Relaxed structures: Ta2WMoC4

One point defect at a time was put into Ta2WMoC4: C vacancy (next to 3 Mo and 3 Ta); Ta-on-W antisite. The perfect cell has 32 atoms. Its lattice was held, and the atoms relaxed.

A neutral C vacancy (next to 3 Mo and 3 Ta) in Ta2WMoC4 (P3m1), 32-atom cell, relaxed in r2SCAN:
{"group": "P3m1", "cell": {"a": 5.945, "c": 11.407}, "sites": [["C", "1a", 0, 0, 0.1206], ["C", "1a", 0, 0, 0.3668], ["C", "1a", 0, 0, 0.6289], ["C", "3d", 0.0007, 0.5004, 0.3667], ["C", "3d", 0.5004, 0.0009, 0.6253], ["C", "3d", 0.5007, 0.0013, 0.8833], ["C", "3d", 0.5022, 0.0044, 0.124], ["Mo", "1b", "1/3", "2/3", 0.0017], ["Mo", "3d", 0.338, 0.169, 0.0035], ["Ta", "1b", "1/3", "2/3", 0.4984], ["Ta", "1b", "1/3", "2/3", 0.751], ["Ta", "3d", 0.3331, 0.1666, 0.4997], ["Ta", "3d", 0.3421, 0.171, 0.749], ["W", "1b", "1/3", "2/3", 0.2494], ["W", "3d", 0.332, 0.166, 0.2485]]}

A neutral C vacancy (next to 3 Mo and 3 Ta) in Ta2WMoC4 (P3m1), 32-atom cell, relaxed in PBEsol:
{"group": "P3m1", "cell": {"a": 5.906, "c": 11.377}, "sites": [["C", "1a", 0, 0, 0.1206], ["C", "1a", 0, 0, 0.3669], ["C", "1a", 0, 0, 0.6282], ["C", "3d", 0.0007, 0.5003, 0.3668], ["C", "3d", 0.5006, 0.0012, 0.6254], ["C", "3d", 0.5009, 0.0017, 0.8835], ["C", "3d", 0.5022, 0.0044, 0.1237], ["Mo", "1b", "1/3", "2/3", 0.0019], ["Mo", "3d", 0.3375, 0.1687, 0.0032], ["Ta", "1b", "1/3", "2/3", 0.4985], ["Ta", "1b", "1/3", "2/3", 0.7513], ["Ta", "3d", 0.3334, 0.1667, 0.4996], ["Ta", "3d", 0.3405, 0.1702, 0.7495], ["W", "1b", "1/3", "2/3", 0.2492], ["W", "3d", 0.3319, 0.166, 0.2483]]}

A neutral Ta-on-W antisite in Ta2WMoC4 (P3m1), 32-atom cell, relaxed in r2SCAN:
{"group": "P3m1", "cell": {"a": 5.945, "c": 11.407}, "sites": [["C", "1a", 0, 0, 0.1259], ["C", "1a", 0, 0, 0.3658], ["C", "1a", 0, 0, 0.6262], ["C", "1a", 0, 0, 0.8818], ["C", "3d", 0.5002, 0.0003, 0.6253], ["C", "3d", 0.5005, 0.001, 0.8828], ["C", "3d", 0.5018, 0.0035, 0.122], ["C", "3d", 0.5021, 0.0042, 0.3698], ["Mo", "1b", "1/3", "2/3", 0.0011], ["Mo", "3d", 0.3344, 0.1672, 0.0011], ["Ta", "1b", "1/3", "2/3", 0.249], ["Ta", "1b", "1/3", "2/3", 0.5001], ["Ta", "1b", "1/3", "2/3", 0.7511], ["Ta", "3d", 0.3332, 0.1666, 0.7512], ["Ta", "3d", 0.3335, 0.1667, 0.4992], ["W", "3d", 0.3334, 0.1667, 0.2483]]}

A neutral Ta-on-W antisite in Ta2WMoC4 (P3m1), 32-atom cell, relaxed in PBEsol:
{"group": "P3m1", "cell": {"a": 5.906, "c": 11.377}, "sites": [["C", "1a", 0, 0, 0.1254], ["C", "1a", 0, 0, 0.366], ["C", "1a", 0, 0, 0.6262], ["C", "1a", 0, 0, 0.8821], ["C", "3d", 0.5001, 0.0003, 0.6254], ["C", "3d", 0.5004, 0.0009, 0.883], ["C", "3d", 0.5018, 0.0036, 0.1218], ["C", "3d", 0.5022, 0.0044, 0.3697], ["Mo", "1b", "1/3", "2/3", 0.0012], ["Mo", "3d", 0.3342, 0.1671, 0.0011], ["Ta", "1b", "1/3", "2/3", 0.2488], ["Ta", "1b", "1/3", "2/3", 0.4999], ["Ta", "1b", "1/3", "2/3", 0.7512], ["Ta", "3d", 0.3332, 0.1666, 0.7513], ["Ta", "3d", 0.3335, 0.1667, 0.4992], ["W", "3d", 0.3335, 0.1668, 0.2481]]}
